Relaxed structures: LaGa2

In LaGa2, every La atom was replaced by Sr or Ba. Each began in the structure of LaGa2, and the atoms and the lattice relaxed within its symmetry.

LaGa2 (P6/mmm), relaxed in optB88-vdW (VASP):
{"group": "P6/mmm", "cell": {"a": 4.315, "c": 4.452}, "sites": [["Ga", "2d", "1/3", "2/3", 0.5], ["La", "1a", 0, 0, 0]]}

LaGa2 (P6/mmm), relaxed in OFR2 (VASP):
{"group": "P6/mmm", "cell": {"a": 4.26, "c": 4.429}, "sites": [["Ga", "2d", "1/3", "2/3", 0.5], ["La", "1a", 0, 0, 0]]}

LaGa2 (P6/mmm), relaxed in vdW-DF2 (SIESTA):
{"group": "P6/mmm", "cell": {"a": 4.457, "c": 4.596}, "sites": [["Ga", "2d", "1/3", "2/3", 0.5], ["La", "1a", 0, 0, 0]]}

SrGa2 (P6/mmm), relaxed in optB88-vdW (VASP):
{"group": "P6/mmm", "cell": {"a": 4.35, "c": 4.725}, "sites": [["Ga", "2d", "1/3", "2/3", 0.5], ["Sr", "1a", 0, 0, 0]]}

SrGa2 (P6/mmm), relaxed in OFR2 (VASP):
{"group": "P6/mmm", "cell": {"a": 4.286, "c": 4.714}, "sites": [["Ga", "2d", "1/3", "2/3", 0.5], ["Sr", "1a", 0, 0, 0]]}

SrGa2 (P6/mmm), relaxed in r2SCAN+SOC (our DFT code):
{"group": "P6/mmm", "cell": {"a": 4.318, "c": 4.768}, "sites": [["Ga", "2d", "1/3", "2/3", 0.5], ["Sr", "1a", 0, 0, 0]]}

SrGa2 (P6/mmm), relaxed in vdW-DF2 (SIESTA):
{"group": "P6/mmm", "cell": {"a": 4.525, "c": 4.853}, "sites": [["Ga", "2d", "1/3", "2/3", 0.5], ["Sr", "1a", 0, 0, 0]]}

BaGa2 (P6/mmm), relaxed in optB88-vdW (VASP):
{"group": "P6/mmm", "cell": {"a": 4.441, "c": 5.076}, "sites": [["Ba", "1a", 0, 0, 0], ["Ga", "2d", "1/3", "2/3", 0.5]]}

BaGa2 (P6/mmm), relaxed in OFR2 (VASP):
{"group": "P6/mmm", "cell": {"a": 4.362, "c": 5.038}, "sites": [["Ba", "1a", 0, 0, 0], ["Ga", "2d", "1/3", "2/3", 0.5]]}

BaGa2 (P6/mmm), relaxed in vdW-DF2 (SIESTA):
{"group": "P6/mmm", "cell": {"a": 4.663, "c": 5.197}, "sites": [["Ba", "1a", 0, 0, 0], ["Ga", "2d", "1/3", "2/3", 0.5]]}

SrGa2 (P6/mmm), held on the lattice of LaGa2, relaxed in r2SCAN (our DFT code):
{"group": "P6/mmm", "cell": {"a": 4.294, "c": 4.495}, "sites": [["Ga", "2d", "1/3", "2/3", 0.5], ["Sr", "1a", 0, 0, 0]]}

SrGa2 (P6/mmm), held on the lattice of LaGa2, relaxed in PBEsol (our DFT code):
{"group": "P6/mmm", "cell": {"a": 4.272, "c": 4.382}, "sites": [["Ga", "2d", "1/3", "2/3", 0.5], ["Sr", "1a", 0, 0, 0]]}

SrGa2 (P6/mmm), held on the lattice of LaGa2, relaxed in optB88-vdW (VASP):
{"group": "P6/mmm", "cell": {"a": 4.315, "c": 4.452}, "sites": [["Ga", "2d", "1/3", "2/3", 0.5], ["Sr", "1a", 0, 0, 0]]}

SrGa2 (P6/mmm), held on the lattice of LaGa2, relaxed in OFR2 (VASP):
{"group": "P6/mmm", "cell": {"a": 4.26, "c": 4.429}, "sites": [["Ga", "2d", "1/3", "2/3", 0.5], ["Sr", "1a", 0, 0, 0]]}

SrGa2 (P6/mmm), held on the lattice of LaGa2, relaxed in r2SCAN+SOC (our DFT code):
{"group": "P6/mmm", "cell": {"a": 4.294, "c": 4.493}, "sites": [["Ga", "2d", "1/3", "2/3", 0.5], ["Sr", "1a", 0, 0, 0]]}

SrGa2 (P6/mmm), held on the lattice of LaGa2, relaxed in vdW-DF2 (SIESTA):
{"group": "P6/mmm", "cell": {"a": 4.457, "c": 4.596}, "sites": [["Ga", "2d", "1/3", "2/3", 0.5], ["Sr", "1a", 0, 0, 0]]}
